Relaxed structures: AgIn8

In AgIn8 at 2 GPa, every Ag atom was replaced by Cu, Zn or Cd. Each began in the structure of AgIn8, and the atoms and the lattice relaxed at 2 GPa within its symmetry.

AgIn8 (I4/mmm), at 2 GPa, relaxed in PBEsol (GPAW):
{"group": "I4/mmm", "cell": {"a": 9.673, "c": 4.442}, "sites": [["Ag", "2a", 0, 0, 0], ["In", "8h", 0.1601, 0.1601, 0.5], ["In", "8i", 0, 0.3272, 0]]}

AgIn8 (I4/mmm), at 2 GPa, relaxed in SCAN+rVV10 (VASP):
{"group": "I4/mmm", "cell": {"a": 9.729, "c": 4.438}, "sites": [["Ag", "2a", 0, 0, 0], ["In", "8h", 0.1598, 0.1598, 0.5], ["In", "8i", 0, 0.3278, 0]]}

CuIn8 (I4/mmm), at 2 GPa, relaxed in r2SCAN (VASP):
{"group": "I4/mmm", "cell": {"a": 9.717, "c": 4.44}, "sites": [["Cu", "2a", 0, 0, 0], ["In", "8h", 0.157, 0.157, 0.5], ["In", "8i", 0, 0.3238, 0]]}

CuIn8 (I4/mmm), at 2 GPa, relaxed in PBEsol (GPAW):
{"group": "I4/mmm", "cell": {"a": 9.602, "c": 4.392}, "sites": [["Cu", "2a", 0, 0, 0], ["In", "8h", 0.1574, 0.1574, 0.5], ["In", "8i", 0, 0.3243, 0]]}

CuIn8 (I4/mmm), at 2 GPa, relaxed in SCAN+rVV10 (VASP):
{"group": "I4/mmm", "cell": {"a": 9.632, "c": 4.398}, "sites": [["Cu", "2a", 0, 0, 0], ["In", "8h", 0.1567, 0.1567, 0.5], ["In", "8i", 0, 0.3234, 0]]}

ZnIn8 (I4/mmm), at 2 GPa, relaxed in r2SCAN (VASP):
{"group": "I4/mmm", "cell": {"a": 9.87, "c": 4.438}, "sites": [["In", "8h", 0.1605, 0.1605, 0.5], ["In", "8i", 0, 0.3282, 0], ["Zn", "2a", 0, 0, 0]]}

ZnIn8 (I4/mmm), at 2 GPa, relaxed in PBEsol (GPAW):
{"group": "I4/mmm", "cell": {"a": 9.768, "c": 4.374}, "sites": [["In", "8h", 0.1607, 0.1607, 0.5], ["In", "8i", 0, 0.3286, 0], ["Zn", "2a", 0, 0, 0]]}

ZnIn8 (I4/mmm), at 2 GPa, relaxed in SCAN+rVV10 (VASP):
{"group": "I4/mmm", "cell": {"a": 9.786, "c": 4.393}, "sites": [["In", "8h", 0.1599, 0.1599, 0.5], ["In", "8i", 0, 0.3281, 0], ["Zn", "2a", 0, 0, 0]]}

CdIn8 (I4/mmm), at 2 GPa, relaxed in r2SCAN (VASP):
{"group": "I4/mmm", "cell": {"a": 9.951, "c": 4.5}, "sites": [["Cd", "2a", 0, 0, 0], ["In", "8h", 0.1644, 0.1644, 0.5], ["In", "8i", 0, 0.3314, 0]]}

CdIn8 (I4/mmm), at 2 GPa, relaxed in PBEsol (GPAW):
{"group": "I4/mmm", "cell": {"a": 9.838, "c": 4.433}, "sites": [["Cd", "2a", 0, 0, 0], ["In", "8h", 0.1641, 0.1641, 0.5], ["In", "8i", 0, 0.3313, 0]]}

CdIn8 (I4/mmm), at 2 GPa, relaxed in SCAN+rVV10 (VASP):
{"group": "I4/mmm", "cell": {"a": 9.875, "c": 4.455}, "sites": [["Cd", "2a", 0, 0, 0], ["In", "8h", 0.1642, 0.1642, 0.5], ["In", "8i", 0, 0.3308, 0]]}
